Crystal record: NbTi2SnS8 (P3m1)

This crystal was derived from HfTi2SnS8 (P3m1; itself made from SnS2 by substitution) by replacing Hf by Nb.

The geometry is from r2SCAN+rVV10 (our DFT code, 500 eV cutoff) under symmetry constraints. Single-point runs followed with the hybrid HSE06 (VASP). Values from rVV10 (our DFT code) follow a separate relaxation.

Computing times, on virtual CPUs of a shared Intel Xeon server
Method | k-points | One run
r2SCAN+rVV10 (our DFT code) | 11×11×2 | 2.5 min on 1 CPU
r2SCAN+rVV10 (VASP) | 11×11×2 | not given
rVV10 (our DFT code) | 11×11×2 | 80 s on 1 CPU
r2SCAN (our DFT code) | 11×11×2 | 2.3 min on 1 CPU
r2SCAN-L (VASP) | 11×11×2 | not given
HSE06 (VASP) | 10×10×2 | not given
One run is the wall time to compute the 12-atom cell from scratch, at fixed geometry with those k-points, plus any analysis of its bands, orbitals and charges, which differs between methods. HSE06 (VASP) takes its exact exchange from every second k-point along each axis.

The formation energy's elemental references include the S8 molecule. HSE06 tends to make a metal's bands too wide and its moments too large, so a GGA is often nearer to measurement. The density of states is a broadened average over interpolated bands, and can be 20% or more from the value at the Fermi level itself.

The crystal is trigonal (P3m1). Its primitive cell in POSCAR format:
NbTi2SnS8
1.0
3.4718 0 0
-1.7359 3.0067 0
0 0 23.6936
S Ti Sn Nb
8 2 1 1
Direct
0.6667 0.3333 0.3772
0.3333 0.6667 0.1218
0 0 0.9964
0 0 0.2481
0.6667 0.3333 0.8698
0.3333 0.6667 0.625
0 0 0.5084
0 0 0.7531
0.3333 0.6667 0.8114
0.6667 0.3333 0.5668
0.3333 0.6667 0.3128
0.6667 0.3333 0.0591

At 0 K, rVV10 finds no imaginary vibration at the zone centre.

Property | Method and value
Formation energy (eV/atom) | r2SCAN+rVV10 gives −1.235, rVV10 gives −1.098
Volume per atom (Å³) | r2SCAN+rVV10 gives 20.61, rVV10 gives 21.00
Bulk modulus (GPa) | rVV10 gives 41
Density of states within 0.4 eV of E_F (states/eV per atom) | r2SCAN+rVV10 gives 0.30, HSE06 gives 0.21, rVV10 gives 0.35
Shear modulus (GPa) | rVV10 gives 21
Highest phonon at Γ (cm⁻¹) | rVV10 gives 367

It has no band gap in r2SCAN+rVV10, and the states at the Fermi level are mainly Nb d and Ti d. It has none in HSE06 either.